Relaxed structures: CsLiZnF6

Shear strain was applied to CsLiZnF6 between [11-20] and [1-100]. The strain is the decrease of the right angle between them, in hundredths of a radian. Only the atoms relaxed in the strained cells.

CsLiZnF6 (P312), relaxed in r2SCAN+SOC:
{"group": "P312", "cell": {"a": 5.174, "c": 6.371}, "sites": [["Cs", "1a", 0, 0, 0], ["F", "6l", 0.3902, 0.0163, 0.6699], ["Li", "1d", "1/3", "2/3", 0.5], ["Zn", "1f", "2/3", "1/3", 0.5]]}

CsLiZnF6 (P312), +1.5% shear strain between [11-20] and [1-100], relaxed in r2SCAN (doubtful: two programs disagree under PBEsol):
9
Lattice="2.6201 4.4994 0 2.5529 -4.4606 0 0 0 -6.3878" pbc="T T T"
F 3.198 0.092 -4.275
F 1.065 1.694 -4.28
F 3.533 2.751 -4.28
Li 2.562 -1.474 -3.194
Zn 2.598 1.513 -3.194
F 1.988 0.088 -2.106
F 4.134 1.706 -2.111
F 1.674 2.745 -2.111
Cs 0.007 0 0

CsLiZnF6 (P312), +1.5% shear strain between [11-20] and [1-100], relaxed in PBEsol (doubtful: two programs disagree under PBEsol):
9
Lattice="2.6488 4.5486 0 2.5808 -4.5093 0 0 0 -6.1667" pbc="T T T"
F 3.234 0.095 -4.165
F 1.076 1.712 -4.169
F 3.57 2.784 -4.166
Li 2.593 -1.49 -3.083
Zn 2.625 1.529 -3.083
F 2.008 0.088 -1.998
F 4.179 1.721 -2.003
F 1.693 2.774 -2
Cs 0.008 0 0

CsLiZnF6 (P312), +1.5% shear strain between [11-20] and [1-100], relaxed in r2SCAN+SOC:
9
Lattice="2.6206 4.5001 0 2.5533 -4.4613 0 0 0 -6.3706" pbc="T T T"
F 3.204 0.094 -4.265
F 1.064 1.688 -4.269
F 3.529 2.755 -4.269
Li 2.563 -1.474 -3.185
Zn 2.599 1.513 -3.185
F 1.983 0.091 -2.1
F 4.135 1.701 -2.104
F 1.678 2.749 -2.104
Cs 0.008 0 0

CsLiZnF6 (P312), +1.5% shear strain between [11-20] and [1-100], relaxed in HSE06:
9
Lattice="2.6662 4.5786 0 2.5979 -4.5391 0 0 0 -6.3755" pbc="T T T"
F 3.636 -2.744 -4.252
F 3.24 0.284 -4.266
F 3.565 2.855 -4.284
Li 2.445 -1.592 -3.186
Zn 2.62 1.525 -3.188
F 2.067 0.009 -2.119
F 4.234 1.684 -2.097
F 1.857 2.684 -2.11
Cs 0.06 0.031 -0.001

CsLiZnF6 (P312), +3% shear strain between [11-20] and [1-100], relaxed in r2SCAN (doubtful: two programs disagree under PBEsol):
9
Lattice="2.6537 4.5188 0 2.5193 -4.4412 0 0 0 -6.3878" pbc="T T T"
F 3.205 0.114 -4.272
F 1.078 1.708 -4.282
F 3.55 2.774 -4.282
Li 2.537 -1.455 -3.194
Zn 2.609 1.532 -3.194
F 1.996 0.105 -2.102
F 4.147 1.731 -2.113
F 1.69 2.761 -2.113
Cs 0.015 0 0

CsLiZnF6 (P312), +3% shear strain between [11-20] and [1-100], relaxed in PBEsol (doubtful: two programs disagree under PBEsol):
9
Lattice="2.6827 4.5682 0 2.5469 -4.4897 0 0 0 -6.1667" pbc="T T T"
F 3.24 0.118 -4.163
F 1.089 1.727 -4.172
F 3.587 2.809 -4.165
Li 2.57 -1.471 -3.083
Zn 2.636 1.549 -3.083
F 2.015 0.105 -1.995
F 4.192 1.745 -2.005
F 1.709 2.789 -1.999
Cs 0.017 0 0

CsLiZnF6 (P312), +3% shear strain between [11-20] and [1-100], relaxed in r2SCAN+SOC:
9
Lattice="2.6542 4.5195 0 2.5197 -4.4419 0 0 0 -6.3706" pbc="T T T"
F 3.21 0.115 -4.263
F 1.077 1.701 -4.271
F 3.545 2.777 -4.27
Li 2.539 -1.455 -3.185
Zn 2.611 1.532 -3.185
F 1.99 0.109 -2.097
F 4.148 1.727 -2.106
F 1.694 2.766 -2.105
Cs 0.016 0 0

CsLiZnF6 (P312), +3% shear strain between [11-20] and [1-100], relaxed in HSE06:
9
Lattice="2.7004 4.5983 0 2.5637 -4.5194 0 0 0 -6.3755" pbc="T T T"
F 3.615 -2.716 -4.254
F 3.255 0.307 -4.265
F 3.577 2.879 -4.282
Li 2.424 -1.577 -3.183
Zn 2.633 1.546 -3.188
F 2.074 0.027 -2.121
F 4.241 1.715 -2.094
F 1.863 2.701 -2.111
Cs 0.075 0.032 -0.004

CsLiZnF6 (P312), +4.5% shear strain between [11-20] and [1-100], relaxed in r2SCAN (doubtful: two programs disagree under PBEsol):
9
Lattice="2.6873 4.5382 0 2.4857 -4.4218 0 0 0 -6.3878" pbc="T T T"
F 3.212 0.136 -4.27
F 1.09 1.72 -4.283
F 3.567 2.798 -4.283
Li 2.513 -1.436 -3.194
Zn 2.621 1.552 -3.194
F 2.003 0.122 -2.098
F 4.159 1.757 -2.115
F 1.706 2.776 -2.113
Cs 0.022 0.001 0

CsLiZnF6 (P312), +4.5% shear strain between [11-20] and [1-100], relaxed in PBEsol (doubtful: two programs disagree under PBEsol):
9
Lattice="2.7167 4.5878 0 2.5129 -4.4701 0 0 0 -6.1667" pbc="T T T"
F 3.247 0.142 -4.162
F 1.101 1.741 -4.174
F 3.604 2.835 -4.165
Li 2.547 -1.451 -3.084
Zn 2.646 1.568 -3.083
F 2.022 0.12 -1.992
F 4.204 1.77 -2.008
F 1.724 2.803 -1.999
Cs 0.025 0 0

CsLiZnF6 (P312), +4.5% shear strain between [11-20] and [1-100], relaxed in r2SCAN+SOC:
9
Lattice="2.6878 4.5389 0 2.4861 -4.4225 0 0 0 -6.3706" pbc="T T T"
F 3.217 0.136 -4.261
F 1.09 1.714 -4.272
F 3.562 2.8 -4.271
Li 2.515 -1.436 -3.185
Zn 2.622 1.552 -3.185
F 1.996 0.127 -2.094
F 4.161 1.753 -2.107
F 1.71 2.782 -2.106
Cs 0.024 0 0

CsLiZnF6 (P312), +4.5% shear strain between [11-20] and [1-100], relaxed in HSE06:
9
Lattice="2.7346 4.6181 0 2.5295 -4.4996 0 0 0 -6.3755" pbc="T T T"
F 3.594 -2.689 -4.259
F 3.28 0.339 -4.27
F 3.587 2.91 -4.268
Li 2.4 -1.569 -3.177
Zn 2.645 1.569 -3.187
F 2.08 0.045 -2.133
F 4.246 1.746 -2.084
F 1.863 2.717 -2.113
Cs 0.095 0.024 -0.01
